Computed properties of La3Al2Ge4 (C2/m)

This crystal was modelled from Sr3Al2Ge4 (C2/m) by replacing Sr by La.

VASP relaxed the cell in r2SCAN, with PBE PAW potentials (Al, Ge_d, La), a 500 eV cutoff, Gaussian smearing of 0.1 eV. That geometry also served for EV93 (VASP). A copy was also relaxed with PBEsol (VASP) and the machine-learned potential PET-OMAD-S.

Computing times, on virtual CPUs of a shared Intel Xeon server
Method | k-points | One run
r2SCAN (VASP) | 7×7×4 | 10 min on 16 CPUs
PBEsol (VASP) | 7×7×4 | 5.8 min on 2 CPUs
EV93 (VASP) | 7×7×4 | 4.4 min on 2 CPUs
PET-OMAD-S | n/a | under 1 s on 1 CPU
One run is the wall time to compute the 9-atom cell from scratch, at fixed geometry with those k-points, plus any analysis of its bands, orbitals and charges, which differs between methods.

EV93 is Engel and Vosko's GGA, whose exchange was fitted to atoms' potentials and not to energies. The density of states is a broadened average over interpolated bands, and can be 20% or more from the value at the Fermi level itself.

Formation energy (eV/atom): r2SCAN gives −0.731, PBEsol gives −0.700, PET-OMAD-S gives −0.676
Volume per atom (Å³): r2SCAN gives 23.26, PBEsol gives 22.52, PET-OMAD-S gives 22.54
Bulk modulus (GPa): PET-OMAD-S gives 70
Density of states within 0.4 eV of E_F (states/eV per atom): r2SCAN gives 0.47, PBEsol gives 0.49, EV93 gives 0.51

It has no band gap in r2SCAN, and the states at the Fermi level are mainly La d and Ge p. r2SCAN in the program GPAW has no result, as it didn't converge within the allowed steps. PBEsol in the program GPAW has no result, as it didn't converge within the allowed steps.

At 0 K, PET-OMAD-S finds no imaginary vibration in a supercell of 72 atoms.

The crystal is monoclinic (C2/m). Its primitive cell in POSCAR format:
La3Al2Ge4
1.0
5.8633 -2.1389 -0.1681
5.8633 2.1389 -0.1681
-3.0771 0 8.436
Al Ge La
2 4 3
Direct
0.3168 0.3168 0.6688
0.6832 0.6832 0.3312
0.1024 0.1024 0.4006
0.8976 0.8976 0.5994
0.2823 0.2823 0.9409
0.7177 0.7177 0.0591
0 0 0
0.3836 0.3836 0.3091
0.6164 0.6164 0.6909